Relaxed structures: Y2Hf3TiRh6

In Y2Hf3TiRh6, every Ti atom was replaced by Sc, Zr or Nb. Each began in the structure of Y2Hf3TiRh6, and the atoms and the lattice relaxed within its symmetry.

Y2Hf3TiRh6 (I4mm), relaxed in PBEsol (GPAW):
{"group": "I4mm", "cell": {"a": 4.51, "c": 20.657}, "sites": [["Hf", "2a", 0, 0, 0.3284], ["Hf", "2a", 0, 0, 0.67], ["Hf", "2a", 0, 0, 0.8298], ["Rh", "4b", 0, 0.5, 0.1003], ["Rh", "4b", 0, 0.5, 0.2481], ["Rh", "4b", 0, 0.5, 0.4025], ["Ti", "2a", 0, 0, 0.168], ["Y", "2a", 0, 0, 0.0012], ["Y", "2a", 0, 0, 0.5008]]}

Y2Hf3ScRh6 (I4mm), relaxed in PBEsol (GPAW):
{"group": "I4mm", "cell": {"a": 4.563, "c": 20.453}, "sites": [["Hf", "2a", 0, 0, 0.3301], ["Hf", "2a", 0, 0, 0.6689], ["Hf", "2a", 0, 0, 0.8306], ["Rh", "4b", 0, 0.5, 0.0957], ["Rh", "4b", 0, 0.5, 0.2506], ["Rh", "4b", 0, 0.5, 0.4037], ["Sc", "2a", 0, 0, 0.1688], ["Y", "2a", 0, 0, 0.0012], ["Y", "2a", 0, 0, 0.5006]]}

Y2Hf3ZrRh6 (I4mm), relaxed in PBEsol (GPAW):
{"group": "I4mm", "cell": {"a": 4.585, "c": 20.516}, "sites": [["Hf", "2a", 0, 0, 0.331], ["Hf", "2a", 0, 0, 0.6691], ["Hf", "2a", 0, 0, 0.8308], ["Rh", "4b", 0, 0.5, 0.0968], ["Rh", "4b", 0, 0.5, 0.2505], ["Rh", "4b", 0, 0.5, 0.4028], ["Y", "2a", 0, 0, 0.5002], ["Y", "2a", 0, 0, 0.9997], ["Zr", "2a", 0, 0, 0.1691]]}

Y2Hf3NbRh6 (I4mm), relaxed in PBEsol (GPAW):
{"group": "I4mm", "cell": {"a": 4.542, "c": 20.638}, "sites": [["Hf", "2a", 0, 0, 0.3295], ["Hf", "2a", 0, 0, 0.67], ["Hf", "2a", 0, 0, 0.8296], ["Nb", "2a", 0, 0, 0.1697], ["Rh", "4b", 0, 0.5, 0.1001], ["Rh", "4b", 0, 0.5, 0.2484], ["Rh", "4b", 0, 0.5, 0.4019], ["Y", "2a", 0, 0, 0.5008], ["Y", "2a", 0, 0, 0.9995]]}
